Sc4NS3 (Cmmm)

This crystal was built from Sc4BS3 (Cmmm) by replacing B by N.

How was it computed?
The geometry is from r2SCAN (our DFT code, 500 eV cutoff) under symmetry constraints. Values from the hybrid HSE06 (our DFT code) and PBEsol (our DFT code) follow a separate relaxation.

Computing times, on virtual CPUs of a shared AMD EPYC server
Method | k-points | One run
r2SCAN (our DFT code) | 7×7×11 | 59 s on 1 CPU
PBEsol (our DFT code) | 7×7×11 | 45 s on 1 CPU
TM (VASP) | 7×7×11 | not given
r2SCAN+rVV10 (our DFT code) | 7×7×11 | 72 s on 1 CPU
HSE06 (our DFT code) | 6×6×9 | 50 s on 4 CPUs
One run is the wall time to compute the 8-atom cell from scratch, at fixed geometry with those k-points, plus any analysis of its bands, orbitals and charges, which differs between methods.

The formation energy's elemental references include the S8 molecule. The resistivity is only the part that phonons cause in a perfect, ordered crystal, by the Boltzmann equation with harmonic phonons and no thermal expansion. In tests, half of 74 compounds measured 1.1 to 2 times r2SCAN's value, or 1.2 to 2.1 times PBEsol's, in part from their defects. A quarter measured more, carbides often several times as much, and a few about a third less than was computed. The mean over directions is the inverse of the mean conductivity, and is near a polycrystal's value. HSE06 tends to make a metal's bands too wide and its moments too large, so a GGA is often nearer to measurement.

Where are the atoms?
{"space_group": "Cmmm (No. 65)", "abc_angstrom": [7.238, 10.122, 3.521], "angles": [90, 90, 90], "sites": [["N", "2c", 0, 0.5, 0.5], ["S", "2d", 0, 0, 0.5], ["S", "4e", 0.25, 0.25, 0], ["Sc", "4g", 0.2878, 0, 0], ["Sc", "4j", 0, 0.2764, 0.5]]}

What is known of its stability?
At 0 K, r2SCAN finds no imaginary vibration in a supercell of 128 atoms.

What does the calculation predict?
Method | Formation energy (eV/atom) | Volume per atom (Å³) | Resistivity from phonons at 300 K (mean over directions), in μΩ cm | Bulk modulus (GPa)
r2SCAN | −2.100 | 16.12 | 37.0 | n/a
HSE06 | −1.993 | 15.96 | n/a | 121
PBEsol | −1.983 | 15.60 | 29.7 | 123

It has no band gap in r2SCAN, and the states at the Fermi level are mainly Sc d. It has none in HSE06 either.